Relaxed structures: Li2SnI4

One point defect at a time was put into Li2SnI4: I vacancy (5-fold site); Li interstitial. The perfect cell has 35 atoms. Its lattice was held, and the atoms relaxed.

A neutral I vacancy (5-fold site) in Li2SnI4 (P-1), 35-atom cell, spin-polarized, relaxed in PBEsol:
34
Lattice="7.8152 6.5786 -0.628 5.3092 -6.5541 6.2218 2.489 -8.7818 -6.9071" pbc="T T T"
Li 5.941 -8.72 -5.145
Li 5.658 -4.402 -5.064
I 11.112 -6.43 -4.522
I 11.169 -2.193 -4.525
I 3.19 -4.464 -3.842
I 6.949 -6.507 -3.737
I 6.959 -2.252 -3.703
Li 12.229 -4.304 -3.065
Li 4.395 -2.304 -2.598
Li 4.38 -6.584 -2.387
I 10.141 -13.147 -1.001
I 10.138 -8.924 -1.007
I 13.436 -6.741 -0.923
I 10.113 -4.342 -0.95
I 10.035 0.136 -0.922
Sn 7.815 -11.101 -0.721
Sn 7.876 -6.589 -0.743
Sn 7.842 -2.064 -0.652
Sn 7.735 2.662 -0.584
Sn 7.737 6.126 -0.541
I 2.453 -2.178 -0.367
I 5.615 -8.753 -0.349
I 5.69 -4.434 -0.27
I 5.697 0.156 -0.252
Li 11.201 -2.135 1.088
Li 11.305 -6.528 1.165
Li 3.412 -4.438 1.804
I 8.629 -6.658 2.291
I 8.609 -2.144 2.374
I 12.193 -4.274 2.649
I 12.232 -0.054 2.671
I 4.485 -2.204 3.196
Li 9.528 -4.474 3.654
Li 9.587 0.148 3.682

A neutral Li interstitial in Li2SnI4 (P-1), 35-atom cell, relaxed in PBEsol:
{"group": "P-1", "cell": {"a": 10.235, "b": 10.481, "c": 11.446, "alpha": 76.6, "beta": 73.14, "gamma": 87.04}, "sites": [["I", "2i", 0.023, 0.2567, 0.315], ["I", "2i", 0.0969, 0.8514, 0.3034], ["I", "2i", 0.1002, 0.3678, 0.8945], ["I", "2i", 0.1745, 0.4887, 0.5032], ["I", "2i", 0.1979, 0.9275, 0.9056], ["I", "2i", 0.2933, 0.0432, 0.5027], ["I", "2i", 0.3121, 0.5703, 0.1082], ["I", "2i", 0.3516, 0.6838, 0.6978], ["I", "2i", 0.4103, 0.132, 0.1087], ["I", "2i", 0.4873, 0.2355, 0.7006], ["Li", "1b", 0, 0, 0.5], ["Li", "2i", 0.0576, 0.5926, 0.2819], ["Li", "2i", 0.1583, 0.6082, 0.9394], ["Li", "2i", 0.2592, 0.777, 0.477], ["Li", "2i", 0.3669, 0.8305, 0.1219], ["Li", "2i", 0.4426, 0.9768, 0.6852], ["Sn", "1h", 0.5, 0.5, 0.5], ["Sn", "2i", 0.1096, 0.1114, 0.094], ["Sn", "2i", 0.3255, 0.3243, 0.3203]]}
